Relaxed structures: GeSiO4

The amount of N in strained GeSiO4 was varied, by putting it in place of one O atom (next to 1 Ge and 2 Si) in cells of 24, 12 and 6 atoms. In each cell the atoms and the lattice normal to the strained plane relaxed.

GeSiO4 (Cmmm), under +1% of biaxial strain in the (001) plane ({001} on the underlying tetragonal axes), relaxed in PBEsol (GPAW):
{"group": "Cmmm", "cell": {"a": 6.145, "b": 6.202, "c": 2.78}, "sites": [["Ge", "2c", 0, 0.5, 0.5], ["O", "4g", 0.2025, 0.5, 0], ["O", "4j", 0, 0.1852, 0.5], ["Si", "2a", 0, 0, 0]]}

N substituting for O (next to 1 Ge and 2 Si) in GeSiO4 (Cmmm), under +1% of biaxial strain in the (001) plane ({001} on the underlying tetragonal axes), 6.25% N, spin-polarized, relaxed in PBEsol (GPAW):
{"group": "Imm2", "cell": {"a": 6.145, "b": 11.176, "c": 6.202}, "sites": [["Ge", "2a", 0, 0, 0.5012], ["Ge", "2b", 0, 0.5, 0.5001], ["Ge", "4d", 0, 0.2504, 0.5009], ["N", "2b", 0, 0.5, 0.8119], ["O", "2a", 0, 0, 0.1853], ["O", "2a", 0, 0, 0.8145], ["O", "2b", 0, 0.5, 0.1893], ["O", "4d", 0, 0.2486, 0.8146], ["O", "4d", 0, 0.2496, 0.1858], ["O", "8e", 0.2025, 0.1247, 0.4998], ["O", "8e", 0.2038, 0.3741, 0.4982], ["Si", "4d", 0, 0.1249, 0.9992], ["Si", "4d", 0, 0.3735, 0.0023]]}

N substituting for O (next to 1 Ge and 2 Si) in GeSiO4 (Cmmm), under +1% of biaxial strain in the (001) plane ({001} on the underlying tetragonal axes), 12.5% N, spin-polarized, relaxed in PBEsol (GPAW):
12
Lattice="-4.3653 0 2.8085 4.3653 0 2.8085 -0.0403 4.3651 -2.8085" pbc="T T T"
O 0.792 3.54 -1.404
O 1.271 1.303 0.015
O -1.331 3.082 -0.015
O 3.034 3.082 0.015
Si -0.033 4.358 0.011
N -0.834 0.827 1.404
Ge -2.212 2.191 1.404
Ge 2.184 2.161 1.404
O 0.782 3.55 1.404
O 1.271 1.303 2.794
Si -0.033 4.358 2.797
O -0.809 0.801 4.213

N substituting for O (next to 1 Ge and 2 Si) in GeSiO4 (Cmmm), under +1% of biaxial strain in the (001) plane ({001} on the underlying tetragonal axes), 25% N, spin-polarized, relaxed in PBEsol (GPAW):
6
Lattice="0 0 2.8397 4.3653 0 0 -0.0403 4.3651 0" pbc="T T T"
O 1.257 1.305 0
O 3.032 3.096 0
Si -0.027 4.352 0
N 3.541 0.817 1.42
Ge 2.169 2.176 1.42
O 0.8 3.532 1.42
